Relaxed structures: WMoS2Te2

One point defect at a time was put into WMoS2Te2: Mo vacancy; Mo-on-W antisite. The perfect cell has 24 atoms. Its lattice was held, and the atoms relaxed.

WMoS2Te2 (P3m1), relaxed in PBE+D3(BJ) (GPAW):
{"group": "P3m1", "cell": {"a": 3.315, "c": 12.933}, "sites": [["Mo", "1b", "1/3", "2/3", 0.7735], ["S", "1a", 0, 0, 0.888], ["S", "1b", "1/3", "2/3", 0.1112], ["Te", "1a", 0, 0, 0.6261], ["Te", "1b", "1/3", "2/3", 0.3747], ["W", "1a", 0, 0, 0.2264]]}

A neutral Mo vacancy in WMoS2Te2 (P3m1), 24-atom cell, relaxed in PBE+D3(BJ) (GPAW):
{"group": "P3m1", "cell": {"a": 6.629, "c": 12.933}, "sites": [["Mo", "3d", 0.5052, 0.0104, 0.2159], ["S", "1a", 0, 0, 0.8909], ["S", "1b", "1/3", "2/3", 0.1082], ["S", "3d", 0.3162, 0.1581, 0.1181], ["S", "3d", 0.5004, 0.0009, 0.8913], ["Te", "1a", 0, 0, 0.6277], ["Te", "1b", "1/3", "2/3", 0.3622], ["Te", "3d", 0.0008, 0.5004, 0.6274], ["Te", "3d", 0.3323, 0.1662, 0.3739], ["W", "1b", "1/3", "2/3", 0.7768], ["W", "3d", 0.3335, 0.1667, 0.7761]]}

A neutral Mo-on-W antisite in WMoS2Te2 (P3m1), 24-atom cell, relaxed in PBE+D3(BJ) (GPAW):
{"group": "P3m1", "cell": {"a": 6.629, "c": 12.933}, "sites": [["Mo", "1a", 0, 0, 0.7724], ["Mo", "1c", "2/3", "1/3", 0.2263], ["Mo", "3d", 0.1666, 0.3333, 0.2264], ["S", "1a", 0, 0, 0.1119], ["S", "1c", "2/3", "1/3", 0.8887], ["S", "3d", 0.0001, 0.5, 0.1119], ["S", "3d", 0.1667, 0.3334, 0.8887], ["Te", "1a", 0, 0, 0.3738], ["Te", "1c", "2/3", "1/3", 0.6263], ["Te", "3d", 0.1664, 0.3328, 0.6253], ["Te", "3d", 0.5, 0.0001, 0.3738], ["W", "3d", 0.0017, 0.5009, 0.7741]]}
